Relaxed structures: AuCuSb2

In AuCuSb2, one Cu atom in 9 was replaced by Co, Ag or Pt. All runs used one cell of 36 atoms, in which the atoms and the lattice relaxed.

AuCuSb2 (P-3m1), relaxed in PBEsol (VASP):
{"group": "P-3m1", "cell": {"a": 4.285, "c": 5.259}, "sites": [["Au", "1b", 0, 0, 0.5], ["Cu", "1a", 0, 0, 0], ["Sb", "2d", "1/3", "2/3", 0.7765]]}

Co substituting for Cu in AuCuSb2 (P-3m1), 1 in 9, relaxed in PBEsol (VASP):
{"group": "R-3m", "cell": {"a": 12.8, "c": 15.802}, "sites": [["Au", "3b", 0, 0, 0.5], ["Au", "6c", 0, 0, 0.1697], ["Au", "18g", 0, 0.3349, 0.5], ["Co", "3a", 0, 0, 0], ["Cu", "6c", 0, 0, 0.3349], ["Cu", "18f", 0, 0.3331, 0], ["Sb", "18h", 0.1072, 0.2145, 0.9278], ["Sb", "18h", 0.1093, 0.5547, 0.2584], ["Sb", "18h", 0.1109, 0.5555, 0.9259]]}

Ag substituting for Cu in AuCuSb2 (P-3m1), 1 in 9, relaxed in PBEsol (VASP):
{"group": "R-3m", "cell": {"a": 12.896, "c": 15.86}, "sites": [["Ag", "3a", 0, 0, 0], ["Au", "3b", 0, 0, 0.5], ["Au", "6c", 0, 0, 0.1719], ["Au", "18g", 0, 0.3305, 0.5], ["Cu", "6c", 0, 0, 0.3358], ["Cu", "18f", 0, 0.3335, 0], ["Sb", "18h", 0.105, 0.5525, 0.588], ["Sb", "18h", 0.1103, 0.5552, 0.9259], ["Sb", "18h", 0.1111, 0.2222, 0.5926]]}

Pt substituting for Cu in AuCuSb2 (P-3m1), 1 in 9, relaxed in PBEsol (VASP):
{"group": "R-3m", "cell": {"a": 12.858, "c": 15.869}, "sites": [["Au", "3b", 0, 0, 0.5], ["Au", "6c", 0, 0, 0.1738], ["Au", "18g", 0, 0.3313, 0.5], ["Cu", "6c", 0, 0, 0.3363], ["Cu", "18f", 0, 0.3335, 0], ["Pt", "3a", 0, 0, 0], ["Sb", "18h", 0.11, 0.555, 0.9257], ["Sb", "18h", 0.1103, 0.5552, 0.2597], ["Sb", "18h", 0.1104, 0.5552, 0.5908]]}
